Relaxed structures: In3Al2N3As2

One point defect at a time was put into In3Al2N3As2: Al vacancy (3-fold site); In vacancy (site 1 of 3); F interstitial. The perfect cell has 30 atoms. Its lattice was held, and the atoms relaxed.

In3Al2N3As2 (Cm), relaxed in PBEsol:
{"group": "Cm", "cell": {"a": 12.282, "b": 3.632, "c": 9.205, "beta": 122.03}, "sites": [["Al", "2a", 0.0861, 0.5, 0.4056], ["Al", "2a", 0.1962, 0, 0.8418], ["As", "2a", 0.0919, 0.5, 0.1491], ["As", "2a", 0.214, 0, 0.5854], ["In", "2a", 0.3213, 0.5, 0.2034], ["In", "2a", 0.4315, 0, 0.5978], ["In", "2a", 0.4522, 0.5, 0.9311], ["N", "2a", 0.0176, 0, 0.7487], ["N", "2a", 0.272, 0.5, 0.9356], ["N", "2a", 0.4173, 0, 0.3515]]}

In3Al2N3As2 (Cm), relaxed in r2SCAN+SOC:
{"group": "Cm", "cell": {"a": 12.29, "b": 3.653, "c": 9.21, "beta": 122.1}, "sites": [["Al", "2a", 0.086, 0.5, 0.4054], ["Al", "2a", 0.1959, 0, 0.84], ["As", "2a", 0.0917, 0.5, 0.1496], ["As", "2a", 0.2124, 0, 0.5831], ["In", "2a", 0.3206, 0.5, 0.2032], ["In", "2a", 0.4312, 0, 0.5987], ["In", "2a", 0.4543, 0.5, 0.9341], ["N", "2a", 0.0181, 0, 0.749], ["N", "2a", 0.272, 0.5, 0.935], ["N", "2a", 0.4178, 0, 0.3519]]}

A neutral Al vacancy (3-fold site) in In3Al2N3As2 (Cm), 30-atom cell, relaxed in r2SCAN:
29
Lattice="-6.1438 -5.4806 0.1662 -6.1438 5.4806 0.1662 4.683 0 -7.9323" pbc="T T T"
As -1.048 3.654 -6.702
As -0.913 -3.105 -6.496
As -0.913 -0.549 -6.496
In 1.653 0.015 -6.267
In -4.614 -1.827 -6.123
In -4.491 1.812 -6.101
N -4.085 -3.601 -4.939
N -4.085 -0.053 -4.939
N -4.051 3.654 -4.947
Al -2.252 3.654 -4.621
Al -2.292 -3.497 -4.517
Al -2.292 -0.157 -4.517
As -1.581 1.774 -3.26
As -7.725 0.053 -3.094
In -5.213 3.654 -3.089
In -5.045 -3.641 -3.001
In -5.045 -0.013 -3.001
As -1.676 -1.827 -2.804
N -4.977 -1.827 -1.955
N -4.792 1.826 -1.855
N -10.935 0.001 -1.689
Al -3.052 1.933 -1.164
Al -9.196 -0.106 -0.998
In -6.628 -1.827 -0.715
In -0.365 0.016 -0.659
In -6.509 1.811 -0.493
N -8.739 -1.827 -0.325
N -2.303 0.581 -0.2
N -8.447 1.245 -0.034

A neutral Al vacancy (3-fold site) in In3Al2N3As2 (Cm), 30-atom cell, relaxed in PBEsol:
29
Lattice="-6.1391 -5.4474 0.1623 -6.1391 5.4474 0.1623 4.6744 0 -7.9297" pbc="T T T"
As -1.057 3.632 -6.694
As -0.911 -3.097 -6.527
As -0.911 -0.534 -6.527
In 1.654 0.007 -6.266
In -4.62 -1.816 -6.135
In -4.485 1.808 -6.104
N -4.089 -3.582 -4.957
N -4.089 -0.05 -4.957
N -4.073 3.632 -4.931
Al -2.266 3.632 -4.601
Al -2.29 -3.449 -4.538
Al -2.29 -0.183 -4.538
As -1.567 1.742 -3.246
As -7.706 0.073 -3.084
In -5.26 3.632 -3.084
In -5.028 -3.611 -3.014
In -5.028 -0.02 -3.014
As -1.739 -1.816 -2.742
N -4.93 -1.816 -1.94
N -4.797 1.814 -1.865
N -10.936 0.002 -1.703
Al -3.054 1.911 -1.167
Al -9.193 -0.095 -1.005
In -6.626 -1.816 -0.757
In -0.334 0.062 -0.625
In -6.473 1.754 -0.463
N -8.728 -1.816 -0.328
N -2.307 0.538 -0.217
N -8.446 1.278 -0.054

A neutral Al vacancy (3-fold site) in In3Al2N3As2 (Cm), 30-atom cell, relaxed in r2SCAN+SOC:
29
Lattice="-6.1428 -5.48 0.1657 -6.1428 5.48 0.1657 4.6817 0 -7.9309" pbc="T T T"
As -1.048 3.653 -6.701
As -0.912 -3.105 -6.497
As -0.912 -0.548 -6.497
In 1.652 0.014 -6.267
In -4.615 -1.827 -6.123
In -4.49 1.812 -6.101
N -4.085 -3.6 -4.94
N -4.085 -0.053 -4.94
N -4.052 3.653 -4.946
Al -2.253 3.653 -4.62
Al -2.293 -3.495 -4.52
Al -2.293 -0.158 -4.52
As -1.581 1.771 -3.259
As -7.723 0.055 -3.094
In -5.213 3.653 -3.087
In -5.044 -3.64 -3.001
In -5.044 -0.013 -3.001
As -1.677 -1.827 -2.802
N -4.978 -1.827 -1.955
N -4.791 1.826 -1.854
N -10.934 0.001 -1.689
Al -3.051 1.932 -1.163
Al -9.194 -0.105 -0.998
In -6.627 -1.827 -0.715
In -0.364 0.019 -0.655
In -6.506 1.808 -0.49
N -8.738 -1.827 -0.325
N -2.302 0.58 -0.2
N -8.445 1.247 -0.035

A neutral In vacancy (site 1 of 3) in In3Al2N3As2 (Cm), 30-atom cell, relaxed in r2SCAN:
29
Lattice="-6.1438 -5.4806 0.1662 -6.1438 5.4806 0.1662 4.683 0 -7.9323" pbc="T T T"
As -1.081 -4.214 -6.735
As -1.081 4.214 -6.735
As -1.093 0 -6.644
In 1.499 0 -6.287
In -4.668 -1.8 -6.054
In -4.668 1.8 -6.054
N -4.139 -3.642 -4.972
N -4.139 3.642 -4.972
N -4.123 0 -4.882
Al -2.314 -3.7 -4.654
Al -2.314 3.7 -4.654
Al -2.316 0 -4.586
As -1.564 -1.863 -3.222
As -1.564 1.863 -3.222
As -7.657 0 -3.015
In -5.069 -3.715 -2.946
In -5.062 0 -2.899
In -5.069 3.715 -2.946
N -4.753 -1.883 -1.797
N -10.629 0 -1.82
N -4.753 1.883 -1.797
Al -2.997 -1.764 -1.111
Al -2.997 1.764 -1.111
Al -9.043 0 -0.958
N -2.738 0 -0.437
In -6.397 -2.016 -0.339
In -6.397 2.016 -0.339
N -8.608 -1.874 -0.216
N -8.608 1.874 -0.216

A neutral In vacancy (site 1 of 3) in In3Al2N3As2 (Cm), 30-atom cell, relaxed in PBEsol:
29
Lattice="-6.1391 -5.4474 0.1623 -6.1391 5.4474 0.1623 4.6744 0 -7.9297" pbc="T T T"
As -1.091 -4.185 -6.764
As -1.091 4.185 -6.764
As -1.089 0 -6.647
In 1.498 0 -6.279
In -4.681 -1.789 -6.058
In -4.681 1.789 -6.058
N -4.147 -3.617 -4.975
N -4.147 3.617 -4.975
N -4.131 0 -4.89
Al -2.313 -3.674 -4.676
Al -2.313 3.674 -4.676
Al -2.319 0 -4.589
As -1.555 -1.86 -3.203
As -1.555 1.86 -3.203
In -5.054 -3.691 -2.952
As -7.648 0 -3.009
In -5.054 3.691 -2.952
In -5.057 0 -2.912
N -4.748 -1.867 -1.803
N -10.634 0 -1.813
N -4.748 1.867 -1.803
Al -2.994 -1.756 -1.095
Al -2.994 1.756 -1.095
Al -9.044 0 -0.947
In -6.399 -1.996 -0.357
N -2.712 0 -0.421
In -6.399 1.996 -0.357
N -8.606 -1.859 -0.216
N -8.606 1.859 -0.216

A neutral In vacancy (site 1 of 3) in In3Al2N3As2 (Cm), 30-atom cell, relaxed in r2SCAN+SOC:
29
Lattice="-6.1428 -5.48 0.1657 -6.1428 5.48 0.1657 4.6817 0 -7.9309" pbc="T T T"
As -1.081 -4.213 -6.735
As -1.081 4.213 -6.735
As -1.093 0 -6.644
In 1.499 0 -6.287
In -4.668 -1.8 -6.053
In -4.668 1.8 -6.053
N -4.139 -3.642 -4.972
N -4.139 3.642 -4.972
N -4.122 0 -4.882
Al -2.315 -3.7 -4.655
Al -2.315 3.7 -4.655
Al -2.316 0 -4.587
As -1.564 -1.863 -3.221
As -1.564 1.863 -3.221
As -7.655 0 -3.016
In -5.068 -3.715 -2.946
In -5.061 0 -2.899
In -5.068 3.715 -2.946
N -4.752 -1.883 -1.797
N -10.629 0 -1.819
N -4.752 1.883 -1.797
Al -2.997 -1.763 -1.11
Al -2.997 1.763 -1.11
Al -9.042 0 -0.959
N -2.737 0 -0.436
In -6.396 -2.016 -0.339
In -6.396 2.016 -0.339
N -8.606 -1.874 -0.216
N -8.606 1.874 -0.216

A neutral F interstitial in In3Al2N3As2 (Cm), 30-atom cell, relaxed in r2SCAN:
31
Lattice="-6.1438 -5.4806 0.1662 -6.1438 5.4806 0.1662 4.683 0 -7.9323" pbc="T T T"
As -1 -3.926 -6.624
As -1 0.185 -6.624
As -1.113 3.61 -6.592
In 1.546 -0.015 -6.198
In -4.707 -1.871 -6.046
In -4.598 1.754 -6.032
F -2.501 -1.871 -5.491
N -4.179 -3.711 -4.872
N -4.179 -0.03 -4.872
N -4.126 3.61 -4.943
Al -2.339 -3.539 -4.596
Al -2.339 -0.202 -4.596
Al -2.318 3.61 -4.516
As -1.633 1.716 -3.208
As -7.777 0.024 -3.042
In -5.033 3.61 -2.986
In -5.153 -3.697 -2.95
As -1.479 -1.87 -2.95
In -5.153 -0.044 -2.95
N -4.789 -1.87 -1.785
N -4.739 1.793 -1.819
N -10.882 -0.054 -1.652
Al -3.064 -1.871 -1.075
Al -3 1.795 -1.124
Al -9.144 -0.056 -0.958
In -0.361 -0.111 -0.689
In -6.505 1.851 -0.523
N -2.55 -0.035 -0.382
N -8.656 -1.87 -0.225
In -6.386 -1.87 -0.219
N -8.694 1.775 -0.216

A neutral F interstitial in In3Al2N3As2 (Cm), 30-atom cell, relaxed in PBEsol:
31
Lattice="-6.1391 -5.4474 0.1623 -6.1391 5.4474 0.1623 4.6744 0 -7.9297" pbc="T T T"
As -1.012 -3.967 -6.634
As -1.012 0.249 -6.634
As -1.111 3.588 -6.607
In 1.532 -0.007 -6.197
In -4.702 -1.859 -6.042
In -4.608 1.736 -6.035
F -2.429 -1.859 -5.486
N -4.133 3.588 -4.963
N -4.174 -3.678 -4.875
N -4.174 -0.04 -4.875
Al -2.329 -3.534 -4.59
Al -2.329 -0.184 -4.59
Al -2.318 3.588 -4.527
As -1.629 1.708 -3.19
In -5.146 -3.67 -2.957
As -7.768 0.021 -3.028
In -5.146 -0.049 -2.957
In -5.017 3.588 -3.006
As -1.469 -1.859 -2.924
N -4.801 -1.859 -1.787
N -4.734 1.784 -1.836
N -10.873 -0.055 -1.673
Al -3.083 -1.859 -1.053
Al -3.005 1.788 -1.105
Al -9.144 -0.059 -0.942
In -0.389 -0.127 -0.745
In -6.528 1.856 -0.582
N -2.565 -0.035 -0.376
N -8.645 -1.859 -0.212
In -6.373 -1.859 -0.201
N -8.704 1.764 -0.213

A neutral F interstitial in In3Al2N3As2 (Cm), 30-atom cell, relaxed in r2SCAN+SOC:
31
Lattice="-6.1428 -5.48 0.1657 -6.1428 5.48 0.1657 4.6817 0 -7.9309" pbc="T T T"
As -1 -3.923 -6.624
As -1 0.182 -6.624
As -1.113 3.61 -6.59
In 1.545 -0.015 -6.197
In -4.708 -1.87 -6.046
In -4.597 1.754 -6.032
F -2.502 -1.87 -5.49
N -4.179 -3.711 -4.872
N -4.179 -0.03 -4.872
N -4.127 3.61 -4.942
Al -2.34 -3.538 -4.596
Al -2.34 -0.202 -4.596
Al -2.319 3.61 -4.516
As -1.633 1.715 -3.209
As -7.775 0.024 -3.043
In -5.034 3.61 -2.985
In -5.153 -3.696 -2.95
As -1.479 -1.87 -2.949
In -5.153 -0.044 -2.95
N -4.788 -1.87 -1.785
N -4.738 1.793 -1.819
N -10.881 -0.054 -1.653
Al -3.063 -1.87 -1.074
Al -3 1.795 -1.125
Al -9.142 -0.056 -0.959
In -0.36 -0.112 -0.686
In -6.502 1.851 -0.52
N -2.549 -0.035 -0.382
N -8.655 -1.87 -0.226
In -6.385 -1.87 -0.22
N -8.692 1.775 -0.216
